Relaxed structures: GeTe

One point defect at a time was put into strained GeTe: Te-on-Ge antisite; Ge-on-Te antisite; Ge interstitial. The perfect cell has 32 atoms. Its lattice was held, and the atoms relaxed.

GeTe (R3m), under -1.6% of biaxial strain in the (0001) plane, relaxed in PBEsol (GPAW):
{"group": "R3m", "cell": {"a": 4.096, "c": 10.567}, "sites": [["Ge", "3a", 0, 0, 0.9991], ["Te", "3a", 0, 0, 0.5219]]}

A neutral Te-on-Ge antisite in GeTe (R3m), under -1.6% of biaxial strain in the (0001) plane, 32-atom cell, relaxed in PBEsol (GPAW):
{"group": "R3m", "cell": {"a": 16.384, "c": 10.567}, "sites": [["Ge", "9b", 0.0837, 0.1674, 0.6658], ["Ge", "9b", 0.1671, 0.0836, 0.3357], ["Ge", "9b", 0.1672, 0.3344, 0.3392], ["Ge", "18c", 0.0821, 0.4154, 0.665], ["Te", "3a", 0, 0, 0.0084], ["Te", "3a", 0, 0, 0.5206], ["Te", "9b", 0.0842, 0.1684, 0.1924], ["Te", "9b", 0.1669, 0.3337, 0.8534], ["Te", "9b", 0.1769, 0.0884, 0.8418], ["Te", "18c", 0.0837, 0.4152, 0.1887]]}

A neutral Ge-on-Te antisite in GeTe (R3m), under -1.6% of biaxial strain in the (0001) plane, 32-atom cell, relaxed in PBEsol (GPAW):
{"group": "R3m", "cell": {"a": 16.384, "c": 10.567}, "sites": [["Ge", "3a", 0, 0, 0.0003], ["Ge", "3a", 0, 0, 0.5068], ["Ge", "9b", 0.0747, 0.1494, 0.6488], ["Ge", "9b", 0.1621, 0.0811, 0.3419], ["Ge", "9b", 0.1671, 0.3342, 0.3341], ["Ge", "18c", 0.001, 0.2495, 0.0013], ["Te", "9b", 0.0836, 0.1672, 0.1903], ["Te", "9b", 0.1655, 0.0827, 0.8541], ["Te", "9b", 0.1667, 0.3334, 0.8583], ["Te", "18c", 0.0011, 0.2499, 0.5231]]}

A neutral Ge interstitial in GeTe (R3m), under -1.6% of biaxial strain in the (0001) plane, 32-atom cell, relaxed in PBEsol (GPAW):
{"group": "R3m", "cell": {"a": 16.384, "c": 10.567}, "sites": [["Ge", "3a", 0, 0, 0.2079], ["Ge", "3a", 0, 0, 0.5144], ["Ge", "9b", 0.0905, 0.181, 0.1707], ["Ge", "9b", 0.1678, 0.3355, 0.8404], ["Ge", "9b", 0.1703, 0.0852, 0.8307], ["Ge", "18c", 0.0815, 0.4123, 0.1784], ["Te", "3a", 0, 0, 0.9574], ["Te", "9b", 0.0088, 0.5044, 0.0185], ["Te", "9b", 0.0858, 0.1715, 0.6825], ["Te", "9b", 0.1753, 0.0877, 0.3706], ["Te", "18c", 0.0862, 0.4189, 0.6844]]}
